Relaxed structures: In4NP3

In In4NP3, every P atom was replaced by As or Sb. Each began in the structure of In4NP3, and the atoms and the lattice relaxed within its symmetry.

In4NP3 (Amm2), relaxed in LDA (VASP):
{"group": "Amm2", "cell": {"a": 3.954, "b": 7.967, "c": 11.229}, "sites": [["In", "2a", 0, 0, 0.5216], ["In", "2a", 0, 0, 0.9978], ["In", "4e", 0.5, 0.2258, 0.739], ["N", "2b", 0.5, 0, 0.6257], ["P", "2b", 0.5, 0, 0.128], ["P", "4d", 0, 0.2457, 0.3745]]}

In4NAs3 (Amm2), relaxed in LDA (VASP):
{"group": "Amm2", "cell": {"a": 4.044, "b": 8.188, "c": 11.55}, "sites": [["As", "2b", 0.5, 0, 0.1285], ["As", "4d", 0, 0.2418, 0.3743], ["In", "2a", 0, 0, 0.5285], ["In", "2a", 0, 0, 0.9948], ["In", "4e", 0.5, 0.2202, 0.7364], ["N", "2b", 0.5, 0, 0.6268]]}

In4NSb3 (Amm2), relaxed in LDA (VASP):
{"group": "Amm2", "cell": {"a": 4.245, "b": 8.676, "c": 12.158}, "sites": [["In", "2a", 0, 0, 0.5451], ["In", "2a", 0, 0, 0.9878], ["In", "4e", 0.5, 0.2073, 0.7312], ["N", "2b", 0.5, 0, 0.6287], ["Sb", "2b", 0.5, 0, 0.1291], ["Sb", "4d", 0, 0.2326, 0.3735]]}

In4NAs3 (Amm2), held on the lattice of In4NP3, relaxed in LDA (VASP):
{"group": "Amm2", "cell": {"a": 3.958, "b": 7.97, "c": 11.216}, "sites": [["As", "2b", 0.5, 0, 0.1245], ["As", "4d", 0, 0.2334, 0.3745], ["In", "2a", 0, 0, 0.5348], ["In", "2a", 0, 0, 0.9891], ["In", "4e", 0.5, 0.2236, 0.7369], ["N", "2b", 0.5, 0, 0.6288]]}
